Computed properties of AgIn3O2 (R-3m)

AgIn3O2 was built from AgCu3O2 (R-3m; itself made from Cu2O by substitution) by replacing Cu by In.

How was it computed?
We optimised the atoms and lattice with plane-wave PBEsol in VASP, keeping the symmetry. For comparison we relaxed it with the machine-learned potential MACE-MPA-0 and LDA (Quantum ESPRESSO).

Computing times, on virtual CPUs of a shared server
Method | k-points | One run
PBEsol (VASP) | 8×8×8 | not given
LDA (Quantum ESPRESSO) | 8×8×8 | 64 s on 8 CPUs
MACE-MPA-0 | n/a | under 1 s on 1 CPU
One run is the wall time to compute the 6-atom cell from scratch, at fixed geometry with those k-points, plus any analysis of its bands, orbitals and charges, which differs between methods.

The cell's proportions changed by 55% as it relaxed. A machine-learned potential finds that this structure, once disturbed, distorts and gains at least 231 meV per atom. The density of states is a broadened average over interpolated bands, and can be 20% or more from the value at the Fermi level itself.

What does the calculation predict?
Formation energy (eV/atom): PBEsol gives −0.315, MACE-MPA-0 gives −0.456
Volume per atom (Å³): PBEsol gives 21.08, MACE-MPA-0 gives 22.07, LDA gives 19.99
Density of states at E_F (states/eV per atom): PBEsol gives 0.42, LDA gives 0.47
Highest phonon at Γ (cm⁻¹): PBEsol gives 478, MACE-MPA-0 gives 465

It has no band gap in PBEsol, and the states at the Fermi level are mainly O p and In p.

What is known of its stability?
At 0 K, PBEsol finds it unstable, with imaginary vibration at the zone centre (down to 81i cm⁻¹).

Where are the atoms?
data_AgIn3O2
_symmetry_space_group_name_H-M 'R-3m'
_symmetry_Int_Tables_number 166
_cell_length_a 7.471
_cell_length_b 7.471
_cell_length_c 7.852
_cell_angle_alpha 90
_cell_angle_beta 90
_cell_angle_gamma 120
loop_
_atom_site_label
_atom_site_fract_x
_atom_site_fract_y
_atom_site_fract_z
O1 0 0 0.2586
In1 0 0.5 0
Ag1 0 0 0